Relaxed structures: InGaAlSb3

In InGaAlSb3, one Sb atom in 12 (site 4 of 6) was replaced by Si, Se or Te. All runs used one cell of 24 atoms, in which the atoms and the lattice relaxed.

Si substituting for Sb (site 4 of 6) in InGaAlSb3 (Pmm2), 1 in 12, relaxed in PBEsol (VASP):
24
Lattice="-4.3868 4.3958 0 -4.3868 -4.3958 0 4.3868 0 18.7386" pbc="T T T"
Sb -6.58 0 1.636
Sb -2.193 0 1.636
Ga -2.209 -2.198 3.141
Ga -2.178 2.198 3.141
Sb -4.387 2.198 4.623
Sb -4.387 -2.198 4.669
In -4.387 0.025 6.377
In 0 -0.025 6.377
Sb -6.58 0 8.102
Sb -2.193 0 8.102
Al -2.332 -2.198 9.64
Al -2.054 2.198 9.64
Sb 0 -2.198 11.007
Si 0 2.198 11.01
Al -4.387 -0.136 12.359
Al 0 0.136 12.359
Sb -2.193 0 13.915
Sb 2.193 0 13.915
Ga -2.172 -2.198 15.411
Ga -2.215 2.198 15.411
Sb 0 -2.198 16.943
Sb 0 2.198 16.899
In -4.387 -0.017 18.644
In 0 0.017 18.644

Se substituting for Sb (site 4 of 6) in InGaAlSb3 (Pmm2), 1 in 12, relaxed in PBEsol (VASP):
24
Lattice="-4.4302 4.4501 0 -4.4302 -4.4501 0 4.4302 0 18.5606" pbc="T T T"
Sb -6.645 0 1.624
Sb -2.215 0 1.624
Ga -2.242 -2.225 3.102
Ga -2.188 2.225 3.102
Sb -4.43 -2.225 4.635
Sb -4.43 2.225 4.557
In -4.43 0.041 6.286
In 0 -0.041 6.286
Sb -6.645 0 8.014
Sb -2.215 0 8.014
Al -2.259 -2.225 9.48
Al -2.171 2.225 9.48
Sb 0 -2.225 10.905
Se 0 2.225 10.898
Al -4.43 -0.049 12.304
Al 0 0.049 12.304
Sb -2.215 0 13.791
Sb 2.215 0 13.791
Ga -2.175 -2.225 15.294
Ga -2.255 2.225 15.294
Sb 0 2.225 16.735
Sb 0 -2.225 16.816
In 0 0.03 18.476
In 0 4.42 18.476

Te substituting for Sb (site 4 of 6) in InGaAlSb3 (Pmm2), 1 in 12, relaxed in PBEsol (VASP):
24
Lattice="-4.4602 4.4715 0 -4.4602 -4.4715 0 4.4602 0 18.7226" pbc="T T T"
Sb -6.69 0 1.635
Sb -2.23 0 1.635
Ga -2.236 -2.236 3.104
Ga -2.224 2.236 3.104
Sb -4.46 -2.236 4.6
Sb -4.46 2.236 4.582
In -4.46 0.01 6.27
In 0 -0.01 6.27
Sb -6.69 0 7.993
Sb -2.23 0 7.993
Al -2.177 -2.236 9.444
Al -2.283 2.236 9.444
Sb 0 -2.236 10.998
Te 0 2.236 10.995
Al 0 -0.052 12.539
Al -4.46 0.052 12.539
Sb -2.23 0 14.001
Sb 2.23 0 14.001
Ga -2.221 -2.236 15.501
Ga -2.239 2.236 15.501
Sb 0 -2.236 16.972
Sb 0 2.236 16.955
In -4.46 -0.006 18.659
In 0 0.006 18.659
